Relaxed structures: InGaY2N4

A uniaxial stress strained InGaY2N4 along [11-20]. Positive strain is tensile. Indices refer to the conventional cell of the ordered crystal (R3m). The atoms and the rest of the lattice relaxed, so that the only stress is the imposed one.

InGaY2N4 (R3m), +1.2% uniaxial strain along [11-20], relaxed in r2SCAN:
{"group": "Cm", "cell": {"a": 6.112, "b": 3.592, "c": 11.799, "beta": 100.62}, "sites": [["Ga", "2a", 0.0043, 0.5, 0.5098], ["In", "2a", 0.2454, 0, 0.7361], ["N", "2a", 0.0598, 0.5, 0.6758], ["N", "2a", 0.0626, 0, 0.1898], ["N", "2a", 0.3087, 0, 0.9224], ["N", "2a", 0.3192, 0.5, 0.4612], ["Y", "2a", 0.2527, 0.5, 0.2627], ["Y", "2a", 0.4975, 0.5, 0.9923]]}

InGaY2N4 (R3m), +1.2% uniaxial strain along [11-20], relaxed in PBEsol:
{"group": "Cm", "cell": {"a": 6.083, "b": 3.574, "c": 11.743, "beta": 100.6}, "sites": [["Ga", "2a", 0.0039, 0.5, 0.5088], ["In", "2a", 0.2455, 0, 0.7367], ["N", "2a", 0.0598, 0.5, 0.6758], ["N", "2a", 0.0626, 0, 0.1899], ["N", "2a", 0.3088, 0, 0.9232], ["N", "2a", 0.3194, 0.5, 0.4603], ["Y", "2a", 0.2525, 0.5, 0.2622], ["Y", "2a", 0.4975, 0.5, 0.993]]}

InGaY2N4 (R3m), +2.4% uniaxial strain along [11-20], relaxed in r2SCAN:
{"group": "Cm", "cell": {"a": 6.075, "b": 3.635, "c": 11.801, "beta": 101.33}, "sites": [["Ga", "2a", 0.005, 0.5, 0.5098], ["In", "2a", 0.2456, 0, 0.736], ["N", "2a", 0.0612, 0.5, 0.6761], ["N", "2a", 0.0615, 0, 0.1899], ["N", "2a", 0.3104, 0, 0.9227], ["N", "2a", 0.3178, 0.5, 0.4612], ["Y", "2a", 0.2506, 0.5, 0.2624], ["Y", "2a", 0.4978, 0.5, 0.992]]}

InGaY2N4 (R3m), +2.4% uniaxial strain along [11-20], relaxed in PBEsol:
{"group": "Cm", "cell": {"a": 6.046, "b": 3.617, "c": 11.741, "beta": 101.28}, "sites": [["Ga", "2a", 0.0047, 0.5, 0.5087], ["In", "2a", 0.2456, 0, 0.7365], ["N", "2a", 0.0612, 0.5, 0.6761], ["N", "2a", 0.0618, 0, 0.1901], ["N", "2a", 0.3101, 0, 0.9236], ["N", "2a", 0.3186, 0.5, 0.4603], ["Y", "2a", 0.2506, 0.5, 0.2619], ["Y", "2a", 0.4974, 0.5, 0.9928]]}

InGaY2N4 (R3m), +3.6% uniaxial strain along [11-20], relaxed in r2SCAN:
{"group": "Cm", "cell": {"a": 6.034, "b": 3.677, "c": 11.81, "beta": 102.25}, "sites": [["Ga", "2a", 0.0052, 0.5, 0.5098], ["In", "2a", 0.2465, 0, 0.7359], ["N", "2a", 0.0589, 0, 0.1899], ["N", "2a", 0.0631, 0.5, 0.6764], ["N", "2a", 0.3137, 0, 0.923], ["N", "2a", 0.3155, 0.5, 0.4612], ["Y", "2a", 0.2474, 0.5, 0.262], ["Y", "2a", 0.4998, 0.5, 0.9918]]}

InGaY2N4 (R3m), +3.6% uniaxial strain along [11-20], relaxed in PBEsol:
{"group": "Cm", "cell": {"a": 6.006, "b": 3.659, "c": 11.748, "beta": 102.16}, "sites": [["Ga", "2a", 0.0048, 0.5, 0.5087], ["In", "2a", 0.2464, 0, 0.7365], ["N", "2a", 0.0596, 0, 0.1901], ["N", "2a", 0.063, 0.5, 0.6764], ["N", "2a", 0.313, 0, 0.9239], ["N", "2a", 0.3168, 0.5, 0.4603], ["Y", "2a", 0.2476, 0.5, 0.2616], ["Y", "2a", 0.4989, 0.5, 0.9925]]}

InGaY2N4 (R3m), +3.6% uniaxial strain along [11-20], other dimensions held, relaxed in r2SCAN:
{"group": "Cm", "cell": {"a": 6.148, "b": 3.677, "c": 11.802, "beta": 100.0}, "sites": [["Ga", "2a", 0.489, 0, 0.4898], ["In", "2a", 0.2562, 0.5, 0.2639], ["N", "2a", 0.1761, 0, 0.5393], ["N", "2a", 0.1938, 0.5, 0.0766], ["N", "2a", 0.4371, 0.5, 0.8101], ["N", "2a", 0.4386, 0, 0.3234], ["Y", "2a", 0.0088, 0, 0.0085], ["Y", "2a", 0.2504, 0, 0.7384]]}

InGaY2N4 (R3m), +3.6% uniaxial strain along [11-20], other dimensions held, relaxed in PBEsol:
{"group": "Cm", "cell": {"a": 6.118, "b": 3.659, "c": 11.747, "beta": 100.0}, "sites": [["Ga", "2a", 0.4899, 0, 0.4909], ["In", "2a", 0.2563, 0.5, 0.2633], ["N", "2a", 0.1757, 0, 0.5402], ["N", "2a", 0.1935, 0.5, 0.0757], ["N", "2a", 0.4368, 0.5, 0.8099], ["N", "2a", 0.4387, 0, 0.3234], ["Y", "2a", 0.0086, 0, 0.0077], ["Y", "2a", 0.2504, 0, 0.7389]]}
